Mg4SSeTe2 (P4/mmm)

Mg4SSeTe2 was modelled from Cd4SSeTe2 (P4/mmm; itself made from CdS by substitution) by replacing Cd by Mg.

Method
Structure relaxed by PBE in the program VASP. Also run on that structure: RPBE (GPAW). Relaxed separately: the machine-learned potential SevenNet-l3i5.

Computing times, on virtual CPUs of a shared server
Method | k-points | One run
PBE (VASP) | 9×9×3 | not given
RPBE (GPAW) | 9×9×3 | 2 min on 2 CPUs
SevenNet-l3i5 | n/a | under 1 s on 1 CPU
One run is the wall time to compute the 8-atom cell from scratch, at fixed geometry with those k-points, plus any analysis of its bands, orbitals and charges, which differs between methods.

A machine-learned potential finds that this structure, once disturbed, distorts and gains at least 18 meV per atom. Spin-orbit coupling is left out of the properties listed below, though the crystal holds Te. The formation energy's elemental references include the S8 molecule. In PBE, the valence edge lies off the points of symmetry and was only roughly located, which at times puts the hole mass 10% or more off.

Properties
Property | Method and value
Band gap (eV) | PBE gives 0.82, RPBE gives 0.95
Formation energy (eV/atom) | PBE gives −0.981, SevenNet-l3i5 gives −0.977
Volume per atom (Å³) | PBE gives 23.23, SevenNet-l3i5 gives 23.22
Bulk modulus (GPa) | SevenNet-l3i5 gives 51
Harmonic-mean electron mass (m_e) | PBE gives 0.249
Harmonic-mean hole mass (m_e) | PBE gives 0.50

In PBE the gap is indirect; the valence edge is mainly Te p and Se p; the conduction edge is mainly Mg s.

Stability
At 0 K, SevenNet-l3i5 finds it unstable, with imaginary vibration at the zone centre (down to 102i cm⁻¹).

Structure
data_Mg4SSeTe2
_symmetry_space_group_name_H-M 'P4/mmm'
_symmetry_Int_Tables_number 123
_cell_length_a 4.038
_cell_length_b 4.038
_cell_length_c 11.395
_cell_angle_alpha 90
_cell_angle_beta 90
_cell_angle_gamma 90
loop_
_atom_site_label
_atom_site_fract_x
_atom_site_fract_y
_atom_site_fract_z
S1 0 0 0
Se1 0 0 0.5
Mg1 0 0 0.2337
Mg2 0.5 0.5 0
Mg3 0.5 0.5 0.5
Te1 0.5 0.5 0.2474